Relaxed structures from a DFT study of interstitial W in Ga2O3 (C2/m)

They can include metastable forms and reference structures, such as a clean host or a free molecule. Learned potentials proposed many of the starting structures, and made any amorphous part.

A periodic cell (Ga32O48W, charge +4), relaxed in r2SCAN:
81
Lattice="7.5168 1.5199 -5.6385 -6.1282 7.5993 -0.0024 4.7396 7.5993 5.6432" pbc="T T T"
O 3.402 6.118 -5.276
Ga 5.293 3.079 -4.634
Ga 5.291 6.084 -4.551
O 7.176 3.062 -4.301
O 1.065 7.562 -4.302
Ga 1.976 9.115 -4.052
Ga 8.089 4.61 -3.982
Ga 2.019 6.029 -4.035
O 4.937 1.507 -3.595
O 4.99 4.542 -3.389
O 4.929 7.586 -3.394
O 2.645 9.115 -2.357
O 2.526 6.034 -2.267
O 2.579 12.196 -2.259
O 8.63 7.643 -2.207
O 2.673 2.956 -2.108
Ga -1.574 8.731 -1.943
Ga 5.553 7.537 -1.677
Ga 5.527 10.675 -1.678
Ga 5.427 4.451 -1.614
Ga -0.671 6.08 -1.61
O 0.306 4.54 -1.424
O 6.421 12.238 -1.392
O 6.437 5.981 -1.332
Ga 2.338 7.58 -1.256
O 0.125 7.785 -1.322
O 6.414 9.117 -1.312
O 0.328 10.503 -1.208
Ga 2.346 10.654 -1.243
Ga 8.331 6.079 -1.065
Ga 2.206 4.574 -1.04
Ga 1.958 1.58 -0.933
Ga 8.301 9.104 -0.949
O 4.172 7.572 -0.392
O 10.214 9.098 -0.378
O 4.138 10.638 -0.379
O 4.085 13.661 -0.365
O 4.057 4.576 -0.329
O -2.056 6.132 -0.33
O -1.922 9.165 -0.173
O 2.109 9.028 0.054
O 2.013 6.146 0.286
O 8.165 7.556 0.344
O -4.15 7.655 0.303
W 0.124 9.218 0.31
O 1.953 3.058 0.373
O 8.145 10.684 0.43
O 2.034 12.119 0.358
Ga 4.228 9.109 0.803
Ga 3.903 6.117 0.987
Ga 3.875 12.176 1.043
Ga 3.943 15.157 0.961
Ga -2.377 7.575 1.155
Ga -2.413 10.759 1.177
O -0.319 4.646 1.35
O -0.322 7.674 1.3
O -0.45 10.736 1.319
O 5.767 12.082 1.422
O 5.799 6.152 1.467
O 5.924 9.11 1.496
Ga 0.736 6.121 1.652
Ga 6.92 7.588 1.698
Ga 0.686 12.212 1.659
Ga 6.888 10.658 1.764
O 3.371 7.799 2.136
Ga 1.92 9.229 2.099
O 3.458 4.707 2.24
O -2.604 9.154 2.235
O 3.401 10.496 2.168
O 3.571 13.692 2.245
O 1.189 12.173 3.422
O 1.42 15.354 3.482
O 1.155 9.149 3.682
Ga 3.968 7.608 3.926
Ga 3.957 10.69 3.983
Ga -2.085 12.234 3.983
O 4.93 9.146 4.193
O -1.055 13.766 4.189
Ga 0.844 13.681 4.598
Ga 0.766 10.707 4.689
O 2.686 10.705 5.322

A periodic cell (Ga32O48W, charge +4, atomic moments summing to 1.9 μB), relaxed in r2SCAN:
81
Lattice="7.5168 1.5199 -5.6385 -6.1282 7.5993 -0.0024 4.7396 7.5993 5.6432" pbc="T T T"
O 3.399 6.064 -5.287
Ga 5.315 3.067 -4.688
Ga 5.274 6.055 -4.567
O 7.192 3.044 -4.286
O 1.072 7.572 -4.307
Ga 8.105 4.598 -3.959
Ga 2.042 6.046 -4.009
Ga 1.998 9.105 -3.962
O 4.897 1.504 -3.675
O 4.939 4.508 -3.431
O 4.857 7.538 -3.388
O 2.516 6.074 -2.232
O 8.62 7.627 -2.236
O 2.571 9.104 -2.215
O 2.573 12.17 -2.233
O 2.695 2.975 -2.118
Ga -1.634 8.726 -2.017
Ga 5.396 4.433 -1.654
Ga 5.514 7.505 -1.692
Ga 5.511 10.663 -1.722
Ga -0.717 6.069 -1.643
O 0.327 4.581 -1.405
O 6.415 5.957 -1.356
O 0.058 7.776 -1.372
O 6.417 12.208 -1.401
O 6.377 9.09 -1.331
O 0.285 10.499 -1.293
Ga 8.319 6.074 -1.089
Ga 2.271 7.578 -1.13
Ga 2.273 10.672 -1.131
Ga 2.221 4.582 -1.046
Ga 8.288 9.098 -1.018
Ga 2.038 1.58 -0.867
O 4.159 7.595 -0.363
O 10.212 9.108 -0.442
O 4.157 10.636 -0.375
O 4.099 13.651 -0.378
O 4.062 4.591 -0.318
O -2.065 6.071 -0.331
O -2.076 9.149 -0.255
W -0.043 9.185 0.191
O 2.006 6.191 0.318
O 8.171 7.535 0.299
O -4.16 7.61 0.346
O 2.015 9.11 0.298
O 8.154 10.668 0.325
O 1.956 3.097 0.388
O 2.049 12.092 0.362
Ga 4.391 9.128 0.749
Ga 3.951 15.147 0.923
Ga 3.93 6.105 1.003
Ga 3.917 12.175 1.022
Ga -2.378 7.534 1.174
Ga -2.393 10.766 1.192
O -0.423 7.631 1.319
O -0.345 4.612 1.357
O -0.424 10.685 1.359
O 5.805 12.086 1.433
O 5.828 6.126 1.456
O 6.029 9.104 1.503
Ga 0.655 6.132 1.633
Ga 6.969 7.544 1.697
Ga 6.965 10.677 1.74
Ga 0.689 12.165 1.659
O 3.471 4.709 2.247
O 3.53 7.76 2.185
O -2.659 9.148 2.216
Ga 2.197 9.126 2.159
O 3.518 10.503 2.207
O 3.564 13.678 2.207
O 1.206 12.156 3.418
O 1.035 9.128 3.48
O 1.431 15.319 3.478
Ga 4.075 7.595 3.991
Ga 4.049 10.694 4.018
Ga -2.068 12.214 3.982
O 5.013 9.147 4.224
O -1.016 13.72 4.198
Ga 0.775 10.673 4.622
Ga 0.852 13.638 4.622
O 2.696 10.657 5.273

A periodic cell (Ga32O48W, charge +2), relaxed in r2SCAN:
81
Lattice="7.5168 1.5199 -5.6385 -6.1282 7.5993 -0.0024 4.7396 7.5993 5.6432" pbc="T T T"
O 3.394 6.094 -5.291
Ga 5.3 3.093 -4.645
Ga 5.339 6.111 -4.569
O 7.173 3.111 -4.271
O 1.036 7.564 -4.259
Ga 1.936 9.138 -4.062
Ga 2.037 6.042 -4.029
O 4.873 1.5 -3.586
O 5.016 4.559 -3.396
O 4.782 7.532 -3.38
O 2.629 9.109 -2.385
O 2.535 6.033 -2.27
O 2.492 12.186 -2.261
O 2.644 3.018 -2.151
O 8.652 7.677 -2.211
Ga -1.034 9.074 -1.856
Ga 5.537 7.562 -1.717
Ga 5.511 10.678 -1.734
Ga 5.448 4.47 -1.62
Ga -0.74 6.078 -1.626
O 0.267 4.547 -1.446
O 6.432 6.014 -1.353
O 6.427 9.133 -1.352
O 6.451 12.203 -1.407
O 0.238 7.686 -1.252
Ga 2.351 7.583 -1.23
O 0.213 10.417 -1.25
Ga 2.309 10.638 -1.227
Ga 8.325 6.092 -1.096
Ga 2.106 1.543 -1.022
Ga 2.182 4.572 -1.048
Ga 8.313 9.108 -0.925
O 4.193 7.591 -0.394
O 4.168 10.675 -0.412
O 4.073 13.648 -0.383
O -2.002 3.124 -0.298
O 4.091 4.559 -0.348
O -2.094 6.09 -0.34
O -1.992 9.119 -0.255
O 10.26 9.071 -0.335
O 2.148 9.141 0
O 1.976 3.058 0.33
O 2.084 6.1 0.255
O -4.225 7.627 0.286
O 8.153 7.555 0.336
O 2.017 12.102 0.329
O 8.153 10.685 0.439
W 0.157 8.929 0.521
Ga 4.203 9.15 0.784
Ga 3.943 6.074 0.981
Ga 3.86 12.143 1.031
Ga 3.915 15.138 0.977
Ga -2.331 10.717 1.099
Ga -2.561 7.572 1.18
O -0.265 4.755 1.369
O 5.825 6.066 1.432
O 5.931 9.098 1.431
O -0.407 10.622 1.402
O 5.764 12.102 1.402
O -0.725 7.609 1.524
Ga 0.612 3.162 1.607
Ga 0.758 6.343 1.616
Ga 6.893 7.544 1.7
Ga 6.864 10.656 1.74
Ga 0.689 12.091 1.659
Ga 1.898 8.866 2.114
O 3.415 10.447 2.146
O 3.481 4.645 2.215
O 3.511 7.725 2.162
O -2.758 9.199 2.237
O 3.549 13.667 2.222
O 1.223 12.141 3.417
O 1.266 15.249 3.463
O 1.343 9.149 3.783
Ga 3.965 10.651 3.947
Ga 4.041 7.595 3.983
Ga -2.095 12.178 3.96
O 4.99 9.144 4.219
O -1.075 13.693 4.215
Ga 0.834 13.662 4.543
Ga 0.803 10.709 4.681

A periodic cell (Ga32O48W, charge +2, atomic moments summing to 1.9 μB), relaxed in r2SCAN:
81
Lattice="7.5168 1.5199 -5.6385 -6.1282 7.5993 -0.0024 4.7396 7.5993 5.6432" pbc="T T T"
O 3.387 6.095 -5.284
Ga 5.276 3.067 -4.653
Ga 5.301 6.072 -4.568
O 7.159 3.036 -4.277
O 1.045 7.558 -4.275
Ga 2.008 9.1 -4.107
Ga 8.125 4.575 -4.012
Ga 2.025 6.029 -4.024
O 4.841 1.493 -3.592
O 4.973 4.534 -3.399
O 4.861 7.539 -3.398
O 2.643 9.101 -2.409
O 2.525 6.031 -2.261
O 2.557 12.17 -2.267
O 8.655 7.624 -2.194
O 2.634 3.014 -2.13
Ga -0.968 9.102 -1.88
Ga 5.526 7.545 -1.701
Ga 5.535 10.665 -1.727
Ga 5.397 4.509 -1.618
Ga -0.726 6.098 -1.632
O 0.279 4.563 -1.418
O 6.437 6.004 -1.354
O 6.422 12.22 -1.392
Ga 2.319 7.585 -1.252
O 0.237 7.702 -1.287
O 6.418 9.108 -1.336
O 0.245 10.51 -1.291
Ga 2.343 10.625 -1.253
Ga 8.328 6.057 -1.074
Ga 2.135 1.521 -1.015
Ga 2.171 4.573 -1.034
Ga 8.299 9.073 -0.936
O 4.172 7.562 -0.399
O 4.177 10.668 -0.405
O 4.076 13.648 -0.368
O 4.032 4.6 -0.344
O -2.077 6.061 -0.347
O -1.931 9.126 -0.262
O 10.237 9.063 -0.348
O 2.194 9.111 -0.029
O 1.972 3.029 0.347
O 2.003 6.147 0.308
O 8.143 7.542 0.343
O -4.129 7.618 0.29
O 2.021 12.109 0.333
W 0.214 9.136 0.461
O 8.126 10.678 0.454
Ga 4.178 9.121 0.777
Ga 3.886 6.105 1
Ga 3.868 12.152 1.033
Ga 3.914 15.14 0.979
Ga -2.362 7.541 1.127
Ga -2.378 10.73 1.135
O -0.311 4.604 1.374
O 5.781 6.114 1.438
O -0.473 7.53 1.42
O 5.898 9.102 1.448
O -0.495 10.76 1.375
O 5.757 12.095 1.424
Ga 0.665 12.16 1.645
Ga 0.699 6.121 1.663
Ga 6.881 7.566 1.705
Ga 6.852 10.647 1.761
O 3.429 4.675 2.23
O 3.414 7.777 2.16
O -2.647 9.139 2.211
Ga 1.901 9.167 2.156
O 3.431 10.49 2.184
O 3.555 13.667 2.22
O 1.182 12.138 3.413
O 1.282 15.243 3.458
O 1.262 9.128 3.806
Ga 4.007 7.615 3.954
Ga 4.004 10.66 3.991
Ga -2.107 12.205 3.964
O 5.003 9.135 4.235
O -1.085 13.723 4.21
Ga 0.837 13.674 4.545
Ga 0.767 10.701 4.696
O 2.716 10.696 5.334

A periodic cell (Ga32O48W, charge +6), relaxed in r2SCAN:
81
Lattice="7.5168 1.5199 -5.6385 -6.1282 7.5993 -0.0024 4.7396 7.5993 5.6432" pbc="T T T"
Ga 5.325 3.039 -4.688
Ga 5.29 6.073 -4.685
O 1.137 7.432 -4.411
O 7.182 2.979 -4.264
Ga 2.098 9.057 -4.021
Ga 2.338 6.013 -3.756
O 4.835 1.601 -3.469
O 4.702 4.554 -3.546
O 4.809 7.568 -3.518
O 2.638 12.131 -2.294
O 8.741 7.463 -2.243
O 2.49 9.141 -2.229
W 4.599 12.137 -2.217
O 2.692 3.086 -2.018
O 2.68 6.098 -2.037
Ga 5.287 4.61 -1.78
Ga -0.676 6.076 -1.715
Ga 5.34 7.667 -1.747
Ga -0.721 9.12 -1.723
O 6.326 6.096 -1.516
O 0.299 7.611 -1.476
O 6.528 9.053 -1.507
O 0.314 4.558 -1.439
O 0.18 10.703 -1.425
O 6.357 12.126 -1.381
Ga 8.445 9.013 -1.197
Ga 2.164 1.499 -1.031
Ga 8.146 6.123 -1.015
Ga 2.179 7.655 -1.007
Ga 2.036 10.576 -1.031
Ga 2.144 4.602 -0.907
O 4.202 10.84 -0.547
O 4.226 13.434 -0.541
O -2.052 6.033 -0.434
Ga 6.053 10.399 -0.397
Ga 6.062 13.879 -0.413
O 4.102 4.639 -0.297
O 4.093 7.734 -0.33
O -2.017 9.049 -0.35
O 10.236 9.063 -0.345
O 8.017 10.626 0.221
O 2.004 12.162 0.232
O 7.994 13.654 0.217
O -4.08 7.629 0.321
O 8.178 7.558 0.316
O 1.997 9.165 0.349
O 2.07 3.041 0.392
O 2.035 6.095 0.418
Ga -2.07 10.629 0.687
Ga 3.947 6.171 0.988
Ga -2.219 7.504 0.956
Ga 3.878 12.17 1.049
Ga 3.815 9.075 1.14
Ga 3.821 15.275 1.137
O -0.355 4.528 1.336
O 5.822 6.127 1.317
O 5.893 9.325 1.257
O 5.971 12.155 1.311
O -0.36 7.567 1.351
O -0.338 10.642 1.392
Ga 0.602 3.002 1.51
Ga 6.792 7.673 1.585
Ga 0.623 9.089 1.646
Ga 0.664 12.186 1.585
Ga 0.644 6.05 1.663
Ga 7.136 10.728 1.895
O 3.57 10.654 2.135
O 3.575 13.688 2.137
O 3.563 7.574 2.222
O 3.505 4.394 2.339
O -2.638 9.252 2.31
O 1.236 12.148 3.332
O 1.22 15.305 3.33
O 1.244 9.079 3.372
Ga 4.061 10.639 3.918
Ga 4.069 7.557 3.981
O -0.967 13.698 4.119
O 5.032 9.12 4.224
Ga 0.953 10.626 4.426
Ga 0.927 13.751 4.383
O 2.711 10.62 5.251

A periodic cell (Ga32O48W, charge +3, atomic moments summing to 1 μB), relaxed in r2SCAN:
81
Lattice="7.5168 1.5199 -5.6385 -6.1282 7.5993 -0.0024 4.7396 7.5993 5.6432" pbc="T T T"
O 3.401 6.11 -5.275
Ga 5.297 3.08 -4.628
Ga 5.295 6.085 -4.552
O 7.184 3.067 -4.308
O 1.07 7.562 -4.314
Ga 1.983 9.116 -4.069
Ga 8.097 4.617 -3.976
Ga 2.025 6.033 -4.026
O 4.948 1.504 -3.591
O 4.991 4.542 -3.387
O 4.898 7.568 -3.392
O 2.668 9.105 -2.393
O 2.51 6.043 -2.256
O 2.583 12.194 -2.255
O 8.636 7.64 -2.198
O 2.661 2.972 -2.114
Ga -1.529 8.735 -1.929
Ga 5.547 7.536 -1.685
Ga 5.531 10.678 -1.694
Ga 5.435 4.442 -1.61
Ga -0.67 6.071 -1.607
O 0.303 4.529 -1.42
O 6.431 12.236 -1.386
O 6.438 5.983 -1.339
O 0.137 7.767 -1.316
O 6.417 9.117 -1.32
Ga 2.329 7.599 -1.247
O 0.343 10.509 -1.242
Ga 2.344 10.636 -1.247
Ga 8.332 6.074 -1.061
Ga 2.201 4.581 -1.03
Ga 1.994 1.581 -0.931
Ga 8.307 9.101 -0.948
O 4.182 7.564 -0.394
O 10.228 9.092 -0.371
O 4.164 10.666 -0.384
O 4.091 13.664 -0.367
O 4.053 4.591 -0.334
O -2.06 6.1 -0.344
O -1.96 9.165 -0.187
O 2.168 9.082 -0.008
O 1.997 6.158 0.298
O -4.141 7.643 0.292
W 0.122 9.22 0.323
O 1.953 3.068 0.374
O 8.166 7.56 0.35
O 8.145 10.677 0.442
O 2.033 12.141 0.365
Ga 4.195 9.119 0.788
Ga 3.894 6.124 0.993
Ga 3.873 12.169 1.041
Ga 3.944 15.153 0.961
Ga -2.362 7.573 1.164
Ga -2.407 10.76 1.176
O -0.318 4.648 1.36
O -0.417 7.637 1.355
O -0.488 10.745 1.373
O 5.769 12.09 1.427
O 5.798 6.142 1.467
O 5.906 9.107 1.482
Ga 0.698 6.161 1.66
Ga 6.908 7.585 1.697
Ga 0.675 12.185 1.659
Ga 6.872 10.652 1.762
O 3.377 7.795 2.133
Ga 1.871 9.226 2.076
O 3.446 4.712 2.243
O -2.648 9.163 2.242
O 3.406 10.499 2.167
O 3.586 13.691 2.245
O 1.192 12.169 3.423
O 1.429 15.352 3.47
O 1.208 9.147 3.718
Ga 3.971 7.612 3.919
Ga 3.959 10.674 3.976
Ga -2.08 12.232 3.979
O 4.951 9.141 4.196
O -1.051 13.766 4.184
Ga 0.851 13.679 4.59
Ga 0.777 10.705 4.69
O 2.697 10.703 5.329

A periodic cell (Ga32O48W, charge +5, atomic moments summing to 1 μB), relaxed in r2SCAN:
81
Lattice="7.5168 1.5199 -5.6385 -6.1282 7.5993 -0.0024 4.7396 7.5993 5.6432" pbc="T T T"
O 3.418 6.148 -5.289
Ga 1.438 8.982 -5.261
Ga 5.198 3.061 -4.417
Ga 5.2 6.199 -4.445
O 7.216 3.078 -4.282
O 0.972 7.606 -4.169
Ga 2.05 6.141 -3.998
W 2.944 10.555 -3.45
O 4.885 1.519 -3.35
O 4.877 4.617 -3.373
O 4.929 7.747 -3.39
O 2.624 9.205 -2.342
O 2.556 6.112 -2.239
O 2.607 12.015 -2.234
O 2.553 3.022 -2.144
O 8.86 7.622 -2.142
Ga 5.517 4.586 -1.652
Ga 5.512 7.631 -1.658
Ga -0.652 5.993 -1.58
Ga -0.665 9.084 -1.606
Ga 5.549 10.688 -1.533
O 0.318 10.625 -1.379
O 6.495 6.106 -1.341
O 0.31 7.548 -1.327
O 6.506 9.153 -1.334
O 6.489 12.226 -1.349
O 0.26 4.343 -1.22
Ga 2.31 4.609 -1.155
Ga 2.261 1.5 -1.059
Ga 8.39 6.088 -1.055
Ga 2.195 7.548 -1.029
Ga 8.376 9.114 -0.961
Ga 2.102 10.712 -0.767
O 4.125 4.507 -0.36
O 4.104 7.587 -0.432
O 4.105 10.636 -0.378
O -2.032 6.13 -0.31
O -1.999 9.118 -0.251
O 10.365 9.13 -0.257
O 4.101 13.646 -0.324
O -1.883 3.073 -0.239
O 2.045 5.954 0.309
O 2.044 9.089 0.263
O 8.192 7.62 0.403
O 8.179 10.663 0.393
O 2.037 12.226 0.378
Ga 0.085 3.276 0.484
O -4.209 7.785 0.481
O 1.923 2.795 0.553
Ga 3.99 9.092 0.893
Ga 3.955 6.03 0.978
Ga -1.989 7.579 1.028
Ga -2.041 10.694 1.039
Ga 3.969 12.17 1.032
Ga 3.82 15.116 1.222
O 5.827 9.117 1.43
O -0.181 10.593 1.434
O 5.845 12.162 1.436
O -0.401 4.666 1.517
O 5.828 6.076 1.459
O -0.162 7.605 1.495
Ga 0.813 6.037 1.729
Ga 6.827 7.599 1.686
Ga 6.82 10.639 1.708
Ga 0.728 12.172 1.721
Ga 0.87 9.1 1.752
O 3.434 7.586 2.002
O 3.466 10.589 2.046
O 3.646 4.55 2.219
O -2.562 9.143 2.288
O 3.551 13.573 2.311
O 1.42 9.129 3.53
O 1.277 12.113 3.476
O 1.184 15.189 3.478
Ga 3.775 7.62 3.722
Ga 3.806 10.525 3.772
Ga -2.084 12.208 4.011
O 4.908 9.059 4.308
O -1.142 13.839 4.382
Ga 0.914 13.634 4.529
Ga 0.84 10.649 4.676

A periodic cell (Ga32O48W, charge +4), relaxed in r2SCAN:
81
Lattice="7.5168 1.5199 -5.6385 -6.1282 7.5993 -0.0024 4.7396 7.5993 5.6432" pbc="T T T"
O 3.436 6.086 -5.286
Ga 5.551 3.048 -4.861
Ga 5.26 6.121 -4.601
O 7.258 3.025 -4.182
O 1.044 7.626 -4.196
Ga 2.076 6.089 -3.992
Ga 2.107 9.086 -3.976
Ga 8.211 4.568 -3.933
Ga 3.256 3.122 -3.561
O 4.725 1.709 -3.505
O 4.742 4.442 -3.487
O 4.974 7.632 -3.375
O 8.724 7.515 -2.264
O 2.575 6.106 -2.221
O 2.687 9.308 -2.179
Ga 4.105 10.638 -2.067
O 2.677 11.987 -2.141
O 2.551 3.081 -1.945
Ga 5.299 4.679 -1.691
Ga -0.683 6.159 -1.651
Ga -0.822 9.123 -1.72
Ga 5.503 7.702 -1.602
Ga 5.493 13.594 -1.598
O 0.328 7.709 -1.461
O 0.104 10.699 -1.513
O 0.309 4.645 -1.366
O 6.441 6.09 -1.433
Ga 8.506 9.087 -1.263
O 6.531 9.232 -1.217
O 6.525 12.055 -1.207
Ga 8.335 6.105 -1.012
Ga 2.239 7.61 -1.047
Ga 2.179 1.512 -0.93
Ga 2.171 4.648 -0.948
Ga 1.783 10.668 -0.853
O -2.032 6.093 -0.356
O 4.085 7.68 -0.353
O 10.312 9.075 -0.389
O 4.079 13.655 -0.352
O 4.073 4.645 -0.311
O -2.041 9.109 -0.338
O 4.281 10.669 -0.229
O 8.331 10.611 0.051
W 6.296 10.662 0.198
O 8.179 7.617 0.329
O 1.978 9.166 0.317
O 1.976 12.172 0.346
O 2.032 6.126 0.37
O -4.082 7.597 0.389
O 2.04 3.066 0.47
Ga -2.179 7.569 1.018
Ga -2.182 10.686 1.008
Ga 3.899 15.214 1
Ga 3.924 6.09 1.094
Ga 3.784 9.092 1.136
Ga 3.785 12.256 1.151
O 5.829 6.177 1.35
O -0.3 7.554 1.337
O 5.783 9.179 1.311
O -0.275 10.679 1.261
O 5.731 12.193 1.304
O -0.367 4.503 1.442
Ga 0.659 6.032 1.622
Ga 0.583 9.111 1.627
Ga 6.868 7.66 1.667
Ga 0.606 12.233 1.66
O 3.545 7.585 2.24
O -2.401 9.128 2.155
O 3.534 10.672 2.211
O 3.491 13.782 2.239
O 3.66 4.535 2.265
O 1.313 9.124 3.281
O 1.21 12.218 3.379
O 1.145 15.261 3.448
Ga 4.164 10.686 3.931
Ga 4.165 7.558 3.958
O 5.04 9.128 4.324
O -1.051 13.62 4.311
Ga 1.003 10.67 4.394
Ga 0.84 13.697 4.585
O 2.79 10.682 5.248

A periodic cell (Ga32O48W, charge +3, atomic moments summing to 1 μB), relaxed in r2SCAN:
81
Lattice="7.5168 1.5199 -5.6385 -6.1282 7.5993 -0.0024 4.7396 7.5993 5.6432" pbc="T T T"
O 3.35 6.089 -5.282
Ga 5.142 2.993 -4.483
Ga 5.118 6.185 -4.482
O 1.081 7.663 -4.261
O 7.095 3.037 -4.24
Ga 1.981 6.104 -3.998
Ga 2.107 9.161 -3.966
O 4.897 1.479 -3.38
O 4.889 4.592 -3.406
O 4.844 7.726 -3.397
O 2.664 3.029 -2.38
O 2.554 6.09 -2.251
O 8.72 7.597 -2.21
O 2.534 9.148 -2.192
O 2.655 12.18 -1.886
Ga 5.538 4.594 -1.695
Ga 5.431 7.657 -1.654
Ga -0.581 9.068 -1.678
Ga 5.396 10.66 -1.689
Ga -0.721 6.01 -1.614
O 6.443 6.147 -1.4
O 6.449 9.182 -1.42
O 6.378 12.19 -1.413
O 0.224 4.373 -1.286
O 0.312 7.512 -1.337
O 0.308 10.638 -1.336
Ga 2.338 1.518 -1.236
Ga 2.354 4.546 -1.232
Ga 2.207 7.582 -1.062
Ga 8.368 9.128 -1.062
Ga 8.303 6.148 -0.942
Ga 2.188 10.609 -0.942
O 4.179 4.576 -0.38
O 4.087 7.561 -0.358
O -1.945 9.098 -0.384
O 4.116 10.596 -0.354
O -2.075 6.114 -0.322
O 10.199 9.135 -0.315
O 4.109 13.748 -0.303
O -1.954 3.066 -0.206
O 2.155 3.03 0.007
O 2.024 6.011 0.348
O -4.115 7.682 0.317
O 2.031 9.059 0.34
O 8.12 10.671 0.317
W 0.15 3.081 0.432
O 8.141 7.628 0.373
O 2.021 12.206 0.428
Ga -1.893 10.642 0.805
Ga 3.885 6.075 1.046
Ga -2.223 7.638 1.009
Ga 3.925 9.06 0.98
Ga 3.909 12.194 0.985
Ga 3.916 15.202 1.088
O -0.461 4.648 1.374
O 5.781 6.008 1.432
O 5.786 9.079 1.391
O 5.778 12.159 1.375
O -0.323 7.65 1.456
O -0.184 10.63 1.473
Ga 6.771 7.553 1.629
Ga 6.739 10.622 1.572
Ga 0.684 6.104 1.668
Ga 0.799 9.093 1.723
Ga 0.774 12.177 1.767
O 3.452 10.618 2.032
Ga 1.937 3.11 2.124
O -2.709 9.312 2.149
O 3.438 4.412 2.181
O 3.563 7.593 2.237
O 3.598 13.654 2.25
O 1.149 15.163 3.395
O 1.341 9.2 3.486
O 1.297 12.124 3.528
Ga 3.606 10.601 3.761
Ga 4.028 7.642 4.026
Ga -2.126 12.205 3.994
O -1.096 13.7 4.227
O 4.952 9.287 4.366
Ga 0.702 10.656 4.65
Ga 0.798 13.702 4.615

A periodic cell (Ga32O48W, charge +3, atomic moments summing to 1 μB), relaxed in r2SCAN:
81
Lattice="7.5168 1.5199 -5.6385 -6.1282 7.5993 -0.0024 4.7396 7.5993 5.6432" pbc="T T T"
O 3.438 6.106 -5.279
Ga 5.527 3.057 -4.872
Ga 5.262 6.113 -4.599
O 7.25 3.023 -4.199
O 1.047 7.616 -4.196
Ga 2.069 6.065 -3.995
Ga 2.098 9.082 -3.982
Ga 8.205 4.563 -3.933
Ga 3.211 3.086 -3.583
O 4.748 1.692 -3.513
O 4.756 4.446 -3.496
O 4.985 7.631 -3.375
O 8.715 7.523 -2.253
O 2.583 6.098 -2.223
O 2.688 9.307 -2.191
Ga 4.122 10.638 -2.051
O 2.676 11.986 -2.144
O 2.669 3.078 -1.893
Ga 5.288 4.668 -1.701
Ga -0.676 6.147 -1.66
Ga -0.83 9.119 -1.726
Ga 5.507 7.701 -1.596
Ga 5.504 13.589 -1.591
O 0.327 7.703 -1.466
O 0.105 10.692 -1.506
O 0.327 4.633 -1.379
O 6.435 6.08 -1.432
Ga 8.497 9.107 -1.255
O 6.53 9.223 -1.223
O 6.544 12.072 -1.231
Ga 2.241 7.605 -1.06
Ga 8.329 6.116 -1.004
Ga 2.187 1.512 -0.926
Ga 2.185 4.64 -0.948
Ga 1.793 10.671 -0.856
O -2.019 6.092 -0.356
O 4.075 7.656 -0.366
O 10.325 9.069 -0.393
O 4.075 13.669 -0.357
O 4.089 4.653 -0.293
O -2.023 9.094 -0.318
O 4.235 10.663 -0.22
O 8.379 10.647 -0.008
W 6.288 10.661 0.211
O 8.167 7.625 0.341
O 1.971 9.158 0.302
O 1.968 12.182 0.342
O 2.026 6.117 0.366
O -4.08 7.597 0.391
O 2.04 3.061 0.476
Ga -2.172 7.564 1.021
Ga -2.178 10.689 1.018
Ga 3.895 15.219 1.004
Ga 3.928 6.095 1.093
Ga 3.777 9.094 1.136
Ga 3.787 12.253 1.143
O -0.295 7.553 1.337
O -0.272 10.689 1.271
O 5.695 12.202 1.349
O -0.357 4.508 1.443
O 5.83 6.187 1.367
O 5.692 9.154 1.371
Ga 0.669 6.036 1.632
Ga 0.586 9.114 1.616
Ga 6.837 7.705 1.673
Ga 0.613 12.247 1.667
O 3.507 7.573 2.238
O -2.407 9.126 2.155
O 3.481 10.683 2.217
O 3.481 13.783 2.238
O 3.653 4.538 2.27
O 1.337 9.118 3.249
O 1.222 12.224 3.384
O 1.162 15.266 3.453
Ga 4.16 7.561 3.945
Ga 4.153 10.686 3.917
O 5.05 9.134 4.304
O -1.046 13.628 4.3
Ga 0.996 10.661 4.388
Ga 0.845 13.697 4.588
O 2.811 10.707 5.245
